Relaxed structures: WMoSe2Te2

Sheets with different numbers of (001) layers were taken from layered WMoSe2Te2, stacked as in the bulk. Indices refer to the conventional cell of the ordered crystal (Pmn21). Each sheet stands free in vacuum, and its atoms and in-plane lattice relaxed.

WMoSe2Te2 (Pmn21), relaxed in PBE+D3(BJ) (VASP):
{"group": "Pmn2_1", "cell": {"a": 3.352, "b": 6.1, "c": 13.541}, "sites": [["Mo", "2a", 0, 0.9971, 0.0141], ["Se", "2a", 0, 0.2681, 0.8708], ["Se", "2a", 0, 0.6072, 0.1043], ["Te", "2a", 0, 0.2456, 0.3911], ["Te", "2a", 0, 0.9011, 0.6627], ["W", "2a", 0, 0.6318, 0.5023]]}

A sheet of WMoSe2Te2 (Pmn21), 1 layer, relaxed in PBE+D3(BJ) (VASP):
6
Lattice="3.3424 0 0 0 6.0883 0 0 0 16.9522" pbc="T T F"
Se 0 4.481 6.503
Te 1.671 1.488 6.744
W 1.671 3.846 8.278
Mo 0 0.02 8.452
Se 0 2.394 9.659
Te 1.671 5.471 10.473

A sheet of WMoSe2Te2 (Pmn21), 2 layers, relaxed in PBE+D3(BJ) (VASP):
12
Lattice="3.3459 0 0 0 6.0913 0 0 0 23.7224" pbc="T T F"
Se 0 4.475 6.478
Te 1.673 1.485 6.713
W 1.673 3.843 8.252
Mo 0 0.018 8.42
Se 0 2.393 9.64
Te 1.673 5.485 10.432
Se 1.673 1.627 13.295
Te 0 4.594 13.568
W 0 2.24 15.078
Mo 1.673 6.073 15.244
Se 1.673 3.699 16.452
Te 0 0.615 17.266
